Computed properties of PtTaNbS4Se2 (Cm)

PtTaNbS4Se2 was derived from PtNb2S4Se2 (C2/m) by replacing 50% of the Nb by Ta in an ordered pattern.

Method
Our DFT code relaxed the cell in r2SCAN+D3(BJ), with our DFT code's soft PAW datasets, plane waves to 500 eV, Gaussian smearing of 0.1 eV. A copy was also relaxed with the hybrid HSE06+D3(BJ) (our DFT code) and rVV10 (our DFT code).

Computing times, on virtual CPUs of a shared AMD EPYC server
Method | k-points | One run
r2SCAN+D3(BJ) (our DFT code) | 9×9×9 | 4.1 min on 2 CPUs
rVV10 (our DFT code) | 9×9×9 | 4 min on 1 CPU
r2SCAN+rVV10 (VASP) | 9×9×9 | not given
HSEsol (our DFT code) | 9×9×9 | 3.2 min on 16 CPUs
HSE06+D3(BJ) (our DFT code) | 9×9×9 | 2.9 min on 16 CPUs
One run is the wall time to compute the 9-atom cell from scratch, at fixed geometry with those k-points, plus any analysis of its bands, orbitals and charges, which differs between methods.

The formation energy's elemental references include the S8 molecule. HSE06+D3(BJ) (our DFT code): In tests on layered crystals, this functional made a layer's own lattice about 1% too small, and put the layers about 3% too close. HSE06+D3(BJ) tends to make a metal's bands too wide and its moments too large, so a GGA is often nearer to measurement. The density of states is a broadened average over interpolated bands, and can be 20% or more from the value at the Fermi level itself.

Properties
Property | r2SCAN+D3(BJ) | HSE06+D3(BJ) | rVV10
Formation energy (eV/atom) | −0.983 | −0.994 | −0.861
Volume per atom (Å³) | 20.18 | 18.78 | 20.94
Bulk modulus (GPa) | 47 | n/a | 45
Density of states within 0.4 eV of E_F (states/eV per atom) | 0.15 | 0.12 | 0.17
Shear modulus (GPa) | 26 | n/a | 22

It has no band gap in r2SCAN+D3(BJ). It has none in HSEsol or HSE06+D3(BJ) either.

Stability
At 0 K, rVV10 finds no imaginary vibration at the zone centre.

Structure
Monoclinic, Cm (No. 8), with a = 12.179 Å, b = 3.306 Å, c = 9.950 Å, β = 114.9°
S 2a (0.7898, 0, 0.875), 2a (0.2094, 0, 0.126), 2a (0.6670, 0, 0.546), 2a (0.3331, 0, 0.453)
Se 2a (0.9982, 0, 0.752), 2a (0.0027, 0, 0.248)
Ta 2a (0.6817, 0, 0.294)
Nb 2a (0.3188, 0, 0.707)
Pt 2a (0.9993, 0, 0.999)